Bi2TiCrO8 (I-4)

This crystal was modelled from Bi2TiMoO8 (C2; itself made from BiVO4 by substitution) by replacing Mo by Cr.

Structure relaxed by PBE in the program VASP. Relaxed separately: the machine-learned potential PET-MAD-S 1.6.

Computing times, on virtual CPUs of a shared server
Method | k-points | One run
PBE (VASP) | 5×5×7 | 2.3 min on 6 CPUs
PET-MAD-S 1.6 | n/a | under 1 s on 1 CPU
One run is the wall time to compute the 12-atom cell from scratch, at fixed geometry with those k-points, plus any analysis of its bands, orbitals and charges, which differs between methods.

The properties listed below are for a state without spin. Of similar compositions that were left so, about one in seven turned out to have a magnetic state that lies lower, so the missing moment may come from the set-up. Spin-orbit coupling is left out of the properties listed below, though the crystal holds Bi. In PBE, the valence edge lies off the points of symmetry and was only roughly located, which at times puts the hole mass 10% or more off.

data_Bi2TiCrO8
_symmetry_space_group_name_H-M 'I-4'
_symmetry_Int_Tables_number 82
_cell_length_a 5.22
_cell_length_b 5.22
_cell_length_c 11.652
_cell_angle_alpha 90
_cell_angle_beta 90
_cell_angle_gamma 90
loop_
_atom_site_label
_atom_site_fract_x
_atom_site_fract_y
_atom_site_fract_z
O1 0.2275 0.1429 0.0778
O2 0.1486 0.2354 0.3328
Ti1 0 0.5 0.25
Cr1 0 0 0
Bi1 0.5 0 0.25
Bi2 0 0 0.5

Ti has 4 O at 1.85 Å; Cr has 4 O at 1.67 Å; Bi has 8 O at 2.41 to 2.57 Å.

Property | PBE | PET-MAD-S 1.6
Band gap (eV) | 0.93 | n/a
Formation energy (eV/atom) | −1.863 | n/a
Volume per atom (Å³) | 13.23 | 12.78
Bulk modulus (GPa) | n/a | 124
Harmonic-mean electron mass (m_e) | 1.882 | n/a
Harmonic-mean hole mass (m_e) | 1.41 | n/a

In PBE the gap is indirect; the valence edge is mainly O p; the conduction edge is mainly Cr d and O p. Local-orbital PBEsol in the program CP2K has no result, as its relaxation didn't settle in 14 steps.

At 0 K, PET-MAD-S 1.6 finds a vibration that is very soft or unstable.